Relaxed structures: AuBiO2

In AuBiO2, every Bi atom was replaced by As or Sb. Each began in the structure of AuBiO2, and the atoms and the lattice relaxed within its symmetry.

AuBiO2 (P4mm), unstable to distortion according to a learned potential, relaxed in PBE (doubtful):
{"group": "P4mm", "cell": {"a": 4.075, "c": 3.977}, "sites": [["Au", "1b", 0.5, 0.5, 0.7247], ["Bi", "1a", 0, 0, 0.2755], ["O", "2c", 0, 0.5, 0.9999]]}

AuSbO2 (P4mm), unstable to distortion according to a learned potential, relaxed in PBE:
{"group": "P4mm", "cell": {"a": 3.762, "c": 4.38}, "sites": [["Au", "1b", 0.5, 0.5, 0.6849], ["O", "2c", 0, 0.5, 0.0298], ["Sb", "1a", 0, 0, 0.2554]]}
